Relaxed structures: PbSe2

In PbSe2, a fraction x of the Se atoms was replaced by S. Every composition used one cell of 6 atoms with 4 of these sites, and the atoms and the lattice relaxed.

PbSe2 (Pnnm), relaxed in AM05 (Quantum ESPRESSO):
{"group": "Pnnm", "cell": {"a": 5.695, "b": 7.32, "c": 4.539}, "sites": [["Pb", "2a", 0, 0, 0], ["Se", "4g", 0.1603, 0.3971, 0]]}

PbSe2 (Pnnm), relaxed in SG4 (VASP):
{"group": "Pnnm", "cell": {"a": 5.648, "b": 7.339, "c": 4.458}, "sites": [["Pb", "2a", 0, 0, 0], ["Se", "4g", 0.1576, 0.3934, 0]]}

PbSe2 (Pnnm), relaxed in sX-LDA (VASP):
{"group": "Pnnm", "cell": {"a": 5.604, "b": 7.32, "c": 4.462}, "sites": [["Pb", "2a", 0, 0, 0], ["Se", "4g", 0.1554, 0.395, 0]]}

PbSe2 (Pnnm), relaxed in WC (SIESTA):
{"group": "Pnnm", "cell": {"a": 5.685, "b": 7.379, "c": 4.462}, "sites": [["Pb", "2a", 0, 0, 0], ["Se", "4g", 0.1596, 0.3918, 0]]}

Pb2Se3S (Pm), relaxed in PBEsol (our DFT code):
{"group": "Pm", "cell": {"a": 5.34, "b": 4.377, "c": 7.45, "beta": 91.01}, "sites": [["Pb", "1a", 0.9844, 0, 0.9943], ["Pb", "1b", 0.4638, 0.5, 0.5044], ["S", "1a", 0.1551, 0, 0.3584], ["Se", "1a", 0.8628, 0, 0.5711], ["Se", "1b", 0.3623, 0.5, 0.92], ["Se", "1b", 0.6716, 0.5, 0.1519]]}

Pb2Se3S (Pm), relaxed in r2SCAN (our DFT code):
{"group": "Pm", "cell": {"a": 5.435, "b": 4.454, "c": 7.535, "beta": 90.71}, "sites": [["Pb", "1a", 0.9892, 0, 0.0006], ["Pb", "1b", 0.4688, 0.5, 0.5003], ["S", "1a", 0.1535, 0, 0.3611], ["Se", "1a", 0.8605, 0, 0.5677], ["Se", "1b", 0.3603, 0.5, 0.9231], ["Se", "1b", 0.6676, 0.5, 0.1472]]}

Pb2Se3S (Pm), relaxed in SG4 (VASP):
{"group": "Pm", "cell": {"a": 5.27, "b": 4.354, "c": 7.481, "beta": 90.56}, "sites": [["Pb", "1a", 0.9814, 0, 0.9914], ["Pb", "1b", 0.4556, 0.5, 0.5065], ["S", "1a", 0.1557, 0, 0.3532], ["Se", "1a", 0.8632, 0, 0.5684], ["Se", "1b", 0.3697, 0.5, 0.9227], ["Se", "1b", 0.6744, 0.5, 0.1578]]}

PbSeS (Pmn21), relaxed in HSE06 (our DFT code):
{"group": "Pmn2_1", "cell": {"a": 4.526, "b": 5.544, "c": 7.215}, "sites": [["Pb", "2a", 0, 0.7715, 0.9999], ["S", "2a", 0, 0.8967, 0.4018], ["Se", "2a", 0, 0.5892, 0.5983]]}

PbSeS (Pmn21), relaxed in PBEsol (our DFT code):
{"group": "Pmn2_1", "cell": {"a": 4.414, "b": 5.501, "c": 7.16}, "sites": [["Pb", "2a", 0, 0.7758, 0.9991], ["S", "2a", 0, 0.8913, 0.3983], ["Se", "2a", 0, 0.585, 0.6026]]}

PbSeS (Pmn21), relaxed in r2SCAN (our DFT code):
{"group": "Pmn2_1", "cell": {"a": 4.482, "b": 5.548, "c": 7.233}, "sites": [["Pb", "2a", 0, 0.7733, 0.9997], ["S", "2a", 0, 0.8945, 0.3998], ["Se", "2a", 0, 0.5896, 0.6006]]}

PbSeS (Pmn21), relaxed in AM05 (Quantum ESPRESSO):
{"group": "Pmn2_1", "cell": {"a": 4.479, "b": 5.538, "c": 7.151}, "sites": [["Pb", "2a", 0, 0.7722, 0.9998], ["S", "2a", 0, 0.8969, 0.4012], ["Se", "2a", 0, 0.5864, 0.5989]]}

PbSeS (Pmn21), relaxed in SG4 (VASP):
{"group": "Pmn2_1", "cell": {"a": 4.414, "b": 5.487, "c": 7.158}, "sites": [["Pb", "2a", 0, 0.7767, 0.9987], ["S", "2a", 0, 0.8896, 0.3984], ["Se", "2a", 0, 0.584, 0.6028]]}

PbSeS (Pmn21), relaxed in sX-LDA (VASP):
{"group": "Pmn2_1", "cell": {"a": 4.399, "b": 5.451, "c": 7.153}, "sites": [["Pb", "2a", 0, 0.774, 0.9993], ["S", "2a", 0, 0.8897, 0.3988], ["Se", "2a", 0, 0.5889, 0.6019]]}

PbSeS (Pmn21), relaxed in WC (SIESTA):
{"group": "Pmn2_1", "cell": {"a": 4.432, "b": 5.484, "c": 7.223}, "sites": [["Pb", "2a", 0, 0.7757, 0.9994], ["S", "2a", 0, 0.8953, 0.3956], ["Se", "2a", 0, 0.5854, 0.605]]}

Pb2SeS3 (Pm), unstable to distortion according to a learned potential, relaxed in PBEsol (our DFT code):
{"group": "Pm", "cell": {"a": 5.205, "b": 4.307, "c": 7.279, "beta": 93.84}, "sites": [["Pb", "1a", 0.9991, 0, 0.9942], ["Pb", "1b", 0.5513, 0.5, 0.5048], ["S", "1a", 0.8426, 0, 0.3491], ["S", "1b", 0.3397, 0.5, 0.1386], ["S", "1b", 0.6099, 0.5, 0.9404], ["Se", "1a", 0.1575, 0, 0.5727]]}

Pb2SeS3 (Pm), unstable to distortion according to a learned potential, relaxed in r2SCAN (our DFT code):
{"group": "Pm", "cell": {"a": 5.273, "b": 4.373, "c": 7.401, "beta": 93.06}, "sites": [["Pb", "1a", 0.9994, 0, 0.9992], ["Pb", "1b", 0.5438, 0.5, 0.4981], ["S", "1a", 0.8446, 0, 0.3504], ["S", "1b", 0.3429, 0.5, 0.1383], ["S", "1b", 0.6161, 0.5, 0.9458], ["Se", "1a", 0.1532, 0, 0.5681]]}

Pb2SeS3 (Pm), unstable to distortion according to a learned potential, relaxed in SG4 (VASP):
{"group": "Pm", "cell": {"a": 5.165, "b": 4.291, "c": 7.288, "beta": 94.18}, "sites": [["Pb", "1a", 0.9991, 0, 0.9924], ["Pb", "1b", 0.5574, 0.5, 0.5063], ["S", "1a", 0.8424, 0, 0.3457], ["S", "1b", 0.3381, 0.5, 0.1418], ["S", "1b", 0.6048, 0.5, 0.9433], ["Se", "1a", 0.1583, 0, 0.5706]]}

PbS2 (Pnnm), relaxed in AM05 (Quantum ESPRESSO):
{"group": "Pnnm", "cell": {"a": 5.405, "b": 6.971, "c": 4.424}, "sites": [["Pb", "2a", 0, 0, 0], ["S", "4g", 0.1505, 0.4078, 0]]}

PbS2 (Pnnm), relaxed in SG4 (VASP):
{"group": "Pnnm", "cell": {"a": 5.368, "b": 6.964, "c": 4.376}, "sites": [["Pb", "2a", 0, 0, 0], ["S", "4g", 0.1488, 0.4061, 0]]}

PbS2 (Pnnm), relaxed in sX-LDA (VASP):
{"group": "Pnnm", "cell": {"a": 5.334, "b": 6.971, "c": 4.361}, "sites": [["Pb", "2a", 0, 0, 0], ["S", "4g", 0.1466, 0.4055, 0]]}

PbS2 (Pnnm), relaxed in WC (SIESTA):
{"group": "Pnnm", "cell": {"a": 5.356, "b": 7.022, "c": 4.393}, "sites": [["Pb", "2a", 0, 0, 0], ["S", "4g", 0.1504, 0.4033, 0]]}
